Relaxed structures: Hf3ZrS8

In Hf3ZrS8, every Hf atom was replaced by Nb or Pt. Each began in the structure of Hf3ZrS8, and the atoms and the lattice relaxed within its symmetry.

Hf3ZrS8 (P-3m1), relaxed in r2SCAN+D3(BJ) (our DFT code):
{"group": "P-3m1", "cell": {"a": 7.279, "c": 5.869}, "sites": [["Hf", "3e", 0, 0.5, 0], ["S", "2d", "1/3", "2/3", 0.2442], ["S", "6i", 0.168, 0.336, 0.7549], ["Zr", "1a", 0, 0, 0]]}

Hf3ZrS8 (P-3m1), relaxed in rVV10 (our DFT code):
{"group": "P-3m1", "cell": {"a": 7.353, "c": 5.845}, "sites": [["Hf", "3e", 0, 0.5, 0], ["S", "2d", "1/3", "2/3", 0.2485], ["S", "6i", 0.1678, 0.3356, 0.7507], ["Zr", "1a", 0, 0, 0]]}

Hf3ZrS8 (P-3m1), relaxed in BEEF-vdW (VASP):
{"group": "P-3m1", "cell": {"a": 7.324, "c": 6.274}, "sites": [["Hf", "3e", 0, 0.5, 0], ["S", "2d", "1/3", "2/3", 0.2296], ["S", "6i", 0.168, 0.336, 0.7695], ["Zr", "1a", 0, 0, 0]]}

Hf3ZrS8 (P-3m1), relaxed in HSE06+D3(BJ) (our DFT code):
{"group": "P-3m1", "cell": {"a": 7.208, "c": 5.672}, "sites": [["Hf", "3e", 0, 0.5, 0], ["S", "2d", "1/3", "2/3", 0.254], ["S", "6i", 0.1675, 0.3351, 0.7454], ["Zr", "1a", 0, 0, 0]]}

Hf3ZrS8 (P-3m1), relaxed in LDA (SIESTA):
{"group": "P-3m1", "cell": {"a": 7.125, "c": 5.628}, "sites": [["Hf", "3e", 0, 0.5, 0], ["S", "2d", "1/3", "2/3", 0.2568], ["S", "6i", 0.1682, 0.3364, 0.7419], ["Zr", "1a", 0, 0, 0]]}

ZrNb3S8 (P-3m1), relaxed in rVV10 (our DFT code):
{"group": "P-3m1", "cell": {"a": 6.955, "c": 5.892}, "sites": [["Nb", "3e", 0, 0.5, 0], ["S", "2d", "1/3", "2/3", 0.2582], ["S", "6i", 0.1706, 0.3412, 0.7392], ["Zr", "1a", 0, 0, 0]]}

ZrNb3S8 (P-3m1), relaxed in BEEF-vdW (VASP):
{"group": "P-3m1", "cell": {"a": 6.911, "c": 6.314}, "sites": [["Nb", "3e", 0, 0.5, 0], ["S", "2d", "1/3", "2/3", 0.2397], ["S", "6i", 0.1707, 0.3414, 0.7579], ["Zr", "1a", 0, 0, 0]]}

ZrNb3S8 (P-3m1), relaxed in HSE06+D3(BJ) (our DFT code):
{"group": "P-3m1", "cell": {"a": 6.74, "c": 5.647}, "sites": [["Nb", "3e", 0, 0.5, 0], ["S", "2d", "1/3", "2/3", 0.2677], ["S", "6i", 0.1708, 0.3417, 0.7298], ["Zr", "1a", 0, 0, 0]]}

ZrPt3S8 (P-3m1), unstable to distortion according to a learned potential, relaxed in rVV10 (our DFT code):
{"group": "P-3m1", "cell": {"a": 7.18, "c": 5.486}, "sites": [["Pt", "3e", 0, 0.5, 0], ["S", "2d", "1/3", "2/3", 0.2284], ["S", "6i", 0.1758, 0.3515, 0.7443], ["Zr", "1a", 0, 0, 0]]}

ZrPt3S8 (P-3m1), unstable to distortion according to a learned potential, relaxed in BEEF-vdW (VASP) (doubtful: it relaxed to a cell whose proportions differ from the given one's by over 8%):
{"group": "P-3m1", "cell": {"a": 7.12, "c": 6.112}, "sites": [["Pt", "3e", 0, 0.5, 0], ["S", "2d", "1/3", "2/3", 0.2037], ["S", "6i", 0.1764, 0.3529, 0.7712], ["Zr", "1a", 0, 0, 0]]}

ZrPt3S8 (P-3m1), unstable to distortion according to a learned potential, relaxed in HSE06+D3(BJ) (our DFT code):
{"group": "P-3m1", "cell": {"a": 6.978, "c": 5.327}, "sites": [["Pt", "3e", 0, 0.5, 0], ["S", "2d", "1/3", "2/3", 0.2286], ["S", "6i", 0.1771, 0.3541, 0.7416], ["Zr", "1a", 0, 0, 0]]}

ZrPt3S8 (P-3m1), unstable to distortion according to a learned potential, relaxed in LDA (SIESTA):
{"group": "P-3m1", "cell": {"a": 7.006, "c": 5.148}, "sites": [["Pt", "3e", 0, 0.5, 0], ["S", "2d", "1/3", "2/3", 0.2408], ["S", "6i", 0.1762, 0.3524, 0.7307], ["Zr", "1a", 0, 0, 0]]}

ZrPt3S8 (P-3m1), held on the lattice of Hf3ZrS8, relaxed in r2SCAN+D3(BJ) (our DFT code):
{"group": "P-3m1", "cell": {"a": 7.28, "c": 5.869}, "sites": [["Pt", "3e", 0, 0.5, 0], ["S", "2d", "1/3", "2/3", 0.2017], ["S", "6i", 0.1774, 0.3549, 0.7742], ["Zr", "1a", 0, 0, 0]]}

ZrPt3S8 (P-3m1), held on the lattice of Hf3ZrS8, relaxed in rVV10 (our DFT code):
{"group": "P-3m1", "cell": {"a": 7.354, "c": 5.845}, "sites": [["Pt", "3e", 0, 0.5, 0], ["S", "2d", "1/3", "2/3", 0.2089], ["S", "6i", 0.1762, 0.3524, 0.7668], ["Zr", "1a", 0, 0, 0]]}

ZrPt3S8 (P-3m1), held on the lattice of Hf3ZrS8, relaxed in BEEF-vdW (VASP):
{"group": "P-3m1", "cell": {"a": 7.325, "c": 6.274}, "sites": [["Pt", "3e", 0, 0.5, 0], ["S", "2d", "1/3", "2/3", 0.1911], ["S", "6i", 0.1766, 0.3531, 0.7858], ["Zr", "1a", 0, 0, 0]]}

ZrPt3S8 (P-3m1), held on the lattice of Hf3ZrS8, relaxed in HSE06+D3(BJ) (our DFT code):
{"group": "P-3m1", "cell": {"a": 7.209, "c": 5.673}, "sites": [["Pt", "3e", 0, 0.5, 0], ["S", "2d", "1/3", "2/3", 0.2073], ["S", "6i", 0.1777, 0.3554, 0.7671], ["Zr", "1a", 0, 0, 0]]}
